InGa2N2As (Imm2)

This crystal was built from InGa2P2As (Imm2; itself made from GaP by substitution) by replacing P by N.

VASP relaxed the cell in PBEsol, with PBE PAW potentials (N, Ga_d, As, In_d), a 520 eV cutoff, Gaussian smearing of 0.1 eV. A copy was also relaxed with the machine-learned potential PET-MAD-S 1.6.

Computing times, on virtual CPUs of a shared server
Method | k-points | One run
PBEsol (VASP) | 11×11×11 | 2.5 min on 2 CPUs
PET-MAD-S 1.6 | n/a | under 1 s on 1 CPU
One run is the wall time to compute the 6-atom cell from scratch, at fixed geometry with those k-points, plus any analysis of its bands, orbitals and charges, which differs between methods.

The density of states is a broadened average over interpolated bands, and can be 20% or more from the value at the Fermi level itself.

The crystal is orthorhombic (Imm2). Its primitive cell in extended XYZ format, in Å:
6
Lattice="3.4345 0 0 0 3.6302 0 -1.7173 -1.8151 7.6655" pbc="T T T"
N 1.717 0 6.62
N 1.717 0 0.909
Ga 1.717 1.815 7.571
Ga 0 0 5.571
As 0 1.815 4.037
In 1.717 1.815 2.122

At 0 K, PET-MAD-S 1.6 finds no imaginary vibration in a supercell of 48 atoms.

Property | Method and value
Formation energy (eV/atom) | PBEsol gives −0.128, PET-MAD-S 1.6 gives −0.218
Volume per atom (Å³) | PBEsol gives 15.93, PET-MAD-S 1.6 gives 15.96
Bulk modulus (GPa) | PET-MAD-S 1.6 gives 117
Density of states at E_F (states/eV per atom) | PBEsol gives 0.16

It has no band gap in PBEsol.